MgZn3S3Te (Pm)

The starting structure is that of MgZn3S4 (Pm), with 1/4 of the S replaced by Te in one ordered arrangement.

Method
We optimised the atoms and lattice with plane-wave r2SCAN in our DFT code, keeping the symmetry. For comparison we relaxed it with PBEsol (our DFT code) and the machine-learned potential PET-OMat-S.

Computing times, on virtual CPUs of a shared AMD EPYC server
Method | k-points | One run
r2SCAN (our DFT code) | 4×7×4 | 73 s on 1 CPU
r2SCAN (VASP) | 4×7×4 | not given
PBEsol (our DFT code) | 4×7×4 | 44 s on 1 CPU
mBEEF (VASP) | 4×7×4 | not given
r2SCAN+D3(BJ) (our DFT code) | 4×7×4 | 40 s on 1 CPU
B3PW91 (VASP) | 2×4×2 | not given
HSE06 (VASP) | 2×3×2 | not given
PET-OMat-S | n/a | under 1 s on 1 CPU
One run is the wall time to compute the 8-atom cell from scratch, at fixed geometry with those k-points, plus any analysis of its bands, orbitals and charges, which differs between methods. Semilocal runs correct the energies, forces and stresses of HSE06 (VASP) for a coarse k-mesh, and a single run's time leaves them out.

The formation energy's elemental references include the S8 molecule.

Structure
The crystal is monoclinic (Pm). Its primitive cell in extended XYZ format, in Å:
8
Lattice="6.5459 0 0.0048 0 -3.9896 0 0.0004 0 -6.8934" pbc="T T T"
Mg 3.215 0 -2.291
S 0.718 0 -2.279
S 4.106 -1.995 -1.144
S 4.12 0 -4.608
Zn 3.506 -1.995 -5.754
Zn 6.448 -1.995 -1.279
Zn 6.442 0 -4.442
Te 0.877 -1.995 -5.756

Mg has 4 S at 2.47 to 2.50 Å.

Properties
Property | Method and value
Formation energy (eV/atom) | r2SCAN gives −1.016, PBEsol gives −0.835, PET-OMat-S gives −0.847
Bulk modulus (GPa) | PBEsol gives 64, PET-OMat-S gives 57
Shear modulus (GPa) | PBEsol gives 25, PET-OMat-S gives 24

Stability
At 0 K, PBEsol finds no imaginary vibration at the zone centre.